Relaxed structures: TiVMoN3

In TiVMoN3, every Mo atom was replaced by Cr or W. Each began in the structure of TiVMoN3, and the atoms and the lattice relaxed within its symmetry.

TiVCrN3 (P3m1), spin-polarized, relaxed in PBE (VASP):
{"group": "P3m1", "cell": {"a": 2.969, "c": 7.122}, "sites": [["Cr", "1c", "2/3", "1/3", 0.3302], ["N", "1a", 0, 0, 0.1699], ["N", "1b", "1/3", "2/3", 0.4946], ["N", "1c", "2/3", "1/3", 0.8379], ["Ti", "1a", 0, 0, 0.6691], ["V", "1b", "1/3", "2/3", 0.9983]]}

TiVCrN3 (P3m1), held on the lattice of TiVMoN3, spin-polarized, relaxed in PBE (VASP):
{"group": "P3m1", "cell": {"a": 2.95, "c": 7.546}, "sites": [["Cr", "1c", "2/3", "1/3", 0.3318], ["N", "1a", 0, 0, 0.1687], ["N", "1b", "1/3", "2/3", 0.4967], ["N", "1c", "2/3", "1/3", 0.8373], ["Ti", "1a", 0, 0, 0.6693], ["V", "1b", "1/3", "2/3", 0.9962]]}
